CdFeMn4O8 (F-43m)

The starting structure is that of MgFeCr4O8 (F-43m), with Cr replaced by Mn, and Mg replaced by Cd.

VASP relaxed the atoms and the lattice in PBE+U, with PBE PAW potentials (O, Mn_pv, Fe_pv, Cd), a 520 eV cutoff, Gaussian smearing of 0.05 eV, U = 3.9 eV on Mn d, U = 5.3 eV on Fe d and 5×5×5 k-points along the computed cell's own vectors. r2SCAN was run once at that geometry, with no U, from the same starting spins. The spins are collinear and spin–orbit coupling is left out, so no moment has an orbital part. An atom's moment is the part within a sphere round it, so the atoms' moments needn't add up to the cell's. In a test, such moments on V to Ni lay typically 0.2 to 0.4 μB from measured ordered moments. In a test, a search of spin orders like the one below ended with antiparallel spins for three in four known antiferromagnets, and with parallel ones for seven in eight ferromagnets.

Computing times, on virtual CPUs of a shared server
Method | k-points | Work | Runs | Total CPU time
PBE+U (VASP) | 5×5×5 | 1 cell of 14 atoms, relaxed | 10 | 90 min
r2SCAN (VASP) | 5×5×5 | 1 cell of 14 atoms, fixed geometry | 1 | 12 min
A total includes any relaxation, mostly from another method's geometry, and further runs for band edges, spin states, other properties or references, whose cells and meshes can differ.

A machine-learned potential finds that the relaxed structure, once disturbed, distorts and gains about 62 meV per atom or more. In a metal, r2SCAN tends to overstate moments. The PBE+U formation energy is against the pure elements, each relaxed by the same method but with no U on Mn or Fe. It includes the fitted corrections of Wang et al. (2021) that the Materials Project uses: −0.687 eV for each O, −1.668 eV for each Mn and −2.256 eV for each Fe. In a test on known compounds, such values lay typically 0.05 eV per atom from measured enthalpies, and over 0.18 in one case of ten. It doesn't show whether the crystal is stable against other compounds.

The crystal is cubic, F-43m (No. 216), with a = 8.759 Å. These and the sites are of the conventional cell, and the computed one has 14 atoms.

Element | Site | Position | Spin moment in PBE+U (μB) | Spin moment in r2SCAN (μB)
O | 16e | 0.1425, 0.1425, 0.8575 | −0.12 | −0.02
O | 16e | 0.1190, 0.1190, 0.3810 | −0.15 | −0.11
Mn | 16e | 0.1248, 0.1248, 0.6248 | 4.19 | 3.97
Fe | 4c | 1/4, 1/4, 1/4 | −4.11 | −3.83
Cd | 4a | 0, 0, 0 | 0.04 | 0.04

Net spin moment of the 14-atom cell: PBE+U gives 12.00 μB, r2SCAN gives 12.00 μB
Formation energy: PBE+U gives −1.819 eV/atom
Volume: PBE+U gives 12.00 Å³ per atom

In PBE+U the state given has antiparallel spins that don't cancel, and no gap or one of under 0.1 eV. Its spins started with sizes of 5 μB on Mn and 5 μB on Fe. The crystal was first relaxed from a start with parallel spins, and two other patterns of signs were then tried at that geometry. The lower lay 115 meV per atom of Fe or Mn below the first state, so it was relaxed in its turn and is the one given. The first had parallel spins, with a net moment of 22.00 μB for this cell. An order that wasn't tried may lie lower. The relaxation kept the symmetry of the atoms and their starting spins. Any distortions of under 0.02 Å were then averaged out.